Relaxed structures: MgSc4Ag5

In MgSc4Ag5, one Sc atom in 16 (site 2 of 2) was replaced by Y, Zr or Hf. All runs used one cell of 40 atoms, in which the atoms and the lattice relaxed.

MgSc4Ag5 (P4/mmm), relaxed in r2SCAN:
{"group": "P4/mmm", "cell": {"a": 3.387, "c": 17.086}, "sites": [["Ag", "1d", 0.5, 0.5, 0.5], ["Ag", "2h", 0.5, 0.5, 0.0968], ["Ag", "2h", 0.5, 0.5, 0.297], ["Mg", "1a", 0, 0, 0], ["Sc", "2g", 0, 0, 0.1965], ["Sc", "2g", 0, 0, 0.399]]}

MgSc4Ag5 (P4/mmm), relaxed in PBEsol:
{"group": "P4/mmm", "cell": {"a": 3.358, "c": 16.913}, "sites": [["Ag", "1d", 0.5, 0.5, 0.5], ["Ag", "2h", 0.5, 0.5, 0.0974], ["Ag", "2h", 0.5, 0.5, 0.2972], ["Mg", "1a", 0, 0, 0], ["Sc", "2g", 0, 0, 0.1966], ["Sc", "2g", 0, 0, 0.399]]}

Y substituting for Sc (site 2 of 2) in MgSc4Ag5 (P4/mmm), 1 in 16, relaxed in r2SCAN:
{"group": "I4mm", "cell": {"a": 6.798, "c": 34.267}, "sites": [["Ag", "8c", 0.24, 0.24, 0.752], ["Ag", "8c", 0.2416, 0.2416, 0.6464], ["Ag", "8c", 0.2467, 0.2467, 0.3522], ["Ag", "8c", 0.248, 0.248, 0.0478], ["Ag", "8c", 0.2495, 0.2495, 0.9516], ["Mg", "2a", 0, 0, 0.4996], ["Mg", "2a", 0, 0, 0.9995], ["Mg", "4b", 0, 0.5, 0.4998], ["Sc", "2a", 0, 0, 0.0977], ["Sc", "2a", 0, 0, 0.301], ["Sc", "2a", 0, 0, 0.4025], ["Sc", "2a", 0, 0, 0.5956], ["Sc", "2a", 0, 0, 0.6993], ["Sc", "2a", 0, 0, 0.8035], ["Sc", "2a", 0, 0, 0.902], ["Sc", "4b", 0, 0.5, 0.0977], ["Sc", "4b", 0, 0.5, 0.1995], ["Sc", "4b", 0, 0.5, 0.301], ["Sc", "4b", 0, 0.5, 0.402], ["Y", "2a", 0, 0, 0.1997]]}

Y substituting for Sc (site 2 of 2) in MgSc4Ag5 (P4/mmm), 1 in 16, relaxed in PBEsol:
{"group": "I4mm", "cell": {"a": 6.739, "c": 33.918}, "sites": [["Ag", "8c", 0.2394, 0.2394, 0.7519], ["Ag", "8c", 0.2414, 0.2414, 0.6466], ["Ag", "8c", 0.2455, 0.2455, 0.352], ["Ag", "8c", 0.2477, 0.2477, 0.0481], ["Ag", "8c", 0.2491, 0.2491, 0.9513], ["Mg", "2a", 0, 0, 0.4996], ["Mg", "2a", 0, 0, 0.9995], ["Mg", "4b", 0, 0.5, 0.4998], ["Sc", "2a", 0, 0, 0.0979], ["Sc", "2a", 0, 0, 0.3006], ["Sc", "2a", 0, 0, 0.4026], ["Sc", "2a", 0, 0, 0.5957], ["Sc", "2a", 0, 0, 0.6993], ["Sc", "2a", 0, 0, 0.8036], ["Sc", "2a", 0, 0, 0.9017], ["Sc", "4b", 0, 0.5, 0.0977], ["Sc", "4b", 0, 0.5, 0.1995], ["Sc", "4b", 0, 0.5, 0.3011], ["Sc", "4b", 0, 0.5, 0.4019], ["Y", "2a", 0, 0, 0.1998]]}

Zr substituting for Sc (site 2 of 2) in MgSc4Ag5 (P4/mmm), 1 in 16, relaxed in r2SCAN:
{"group": "I4mm", "cell": {"a": 6.788, "c": 34.09}, "sites": [["Ag", "8c", 0.2472, 0.2472, 0.2501], ["Ag", "8c", 0.249, 0.249, 0.1484], ["Ag", "8c", 0.2492, 0.2492, 0.8516], ["Ag", "8c", 0.2499, 0.2499, 0.4516], ["Ag", "8c", 0.25, 0.25, 0.0484], ["Mg", "2a", 0, 0, 0.5], ["Mg", "2a", 0, 0, 0.9999], ["Mg", "4b", 0, 0.5, 0.5], ["Sc", "2a", 0, 0, 0.098], ["Sc", "2a", 0, 0, 0.3012], ["Sc", "2a", 0, 0, 0.402], ["Sc", "2a", 0, 0, 0.5983], ["Sc", "2a", 0, 0, 0.6996], ["Sc", "2a", 0, 0, 0.8002], ["Sc", "2a", 0, 0, 0.9019], ["Sc", "4b", 0, 0.5, 0.0983], ["Sc", "4b", 0, 0.5, 0.1994], ["Sc", "4b", 0, 0.5, 0.3005], ["Sc", "4b", 0, 0.5, 0.4017], ["Zr", "2a", 0, 0, 0.1993]]}

Zr substituting for Sc (site 2 of 2) in MgSc4Ag5 (P4/mmm), 1 in 16, relaxed in PBEsol:
{"group": "I4mm", "cell": {"a": 6.722, "c": 33.805}, "sites": [["Ag", "8c", 0.2493, 0.2493, 0.2502], ["Ag", "8c", 0.2496, 0.2496, 0.3515], ["Ag", "8c", 0.2496, 0.2496, 0.0487], ["Ag", "8c", 0.2498, 0.2498, 0.1484], ["Ag", "8c", 0.2498, 0.2498, 0.9513], ["Mg", "2a", 0, 0, 0.5], ["Mg", "2a", 0, 0, 0], ["Mg", "4b", 0, 0.5, 0.5], ["Sc", "2a", 0, 0, 0.0983], ["Sc", "2a", 0, 0, 0.3008], ["Sc", "2a", 0, 0, 0.402], ["Sc", "2a", 0, 0, 0.5982], ["Sc", "2a", 0, 0, 0.6995], ["Sc", "2a", 0, 0, 0.8005], ["Sc", "2a", 0, 0, 0.9016], ["Sc", "4b", 0, 0.5, 0.0983], ["Sc", "4b", 0, 0.5, 0.1994], ["Sc", "4b", 0, 0.5, 0.3005], ["Sc", "4b", 0, 0.5, 0.4017], ["Zr", "2a", 0, 0, 0.1995]]}

Hf substituting for Sc (site 2 of 2) in MgSc4Ag5 (P4/mmm), 1 in 16, relaxed in r2SCAN:
{"group": "I4mm", "cell": {"a": 6.79, "c": 34.014}, "sites": [["Ag", "8c", 0.2443, 0.2443, 0.2494], ["Ag", "8c", 0.2456, 0.2456, 0.1491], ["Ag", "8c", 0.2481, 0.2481, 0.8515], ["Ag", "8c", 0.2491, 0.2491, 0.5485], ["Ag", "8c", 0.2498, 0.2498, 0.4515], ["Hf", "2a", 0, 0, 0.1993], ["Mg", "2a", 0, 0, 0.0001], ["Mg", "2a", 0, 0, 0.5001], ["Mg", "4b", 0, 0.5, 0], ["Sc", "2a", 0, 0, 0.0979], ["Sc", "2a", 0, 0, 0.3012], ["Sc", "2a", 0, 0, 0.4017], ["Sc", "2a", 0, 0, 0.5992], ["Sc", "2a", 0, 0, 0.6996], ["Sc", "2a", 0, 0, 0.7994], ["Sc", "2a", 0, 0, 0.9018], ["Sc", "4b", 0, 0.5, 0.0984], ["Sc", "4b", 0, 0.5, 0.1994], ["Sc", "4b", 0, 0.5, 0.3004], ["Sc", "4b", 0, 0.5, 0.4017]]}

Hf substituting for Sc (site 2 of 2) in MgSc4Ag5 (P4/mmm), 1 in 16, relaxed in PBEsol:
{"group": "I4mm", "cell": {"a": 6.728, "c": 33.714}, "sites": [["Ag", "8c", 0.2453, 0.2453, 0.2496], ["Ag", "8c", 0.2466, 0.2466, 0.149], ["Ag", "8c", 0.2482, 0.2482, 0.8513], ["Ag", "8c", 0.2492, 0.2492, 0.5488], ["Ag", "8c", 0.2497, 0.2497, 0.4513], ["Hf", "2a", 0, 0, 0.1994], ["Mg", "2a", 0, 0, 0.0001], ["Mg", "2a", 0, 0, 0.5], ["Mg", "4b", 0, 0.5, 0], ["Sc", "2a", 0, 0, 0.098], ["Sc", "2a", 0, 0, 0.3012], ["Sc", "2a", 0, 0, 0.4016], ["Sc", "2a", 0, 0, 0.599], ["Sc", "2a", 0, 0, 0.6996], ["Sc", "2a", 0, 0, 0.7995], ["Sc", "2a", 0, 0, 0.9018], ["Sc", "4b", 0, 0.5, 0.0983], ["Sc", "4b", 0, 0.5, 0.1995], ["Sc", "4b", 0, 0.5, 0.3004], ["Sc", "4b", 0, 0.5, 0.4016]]}
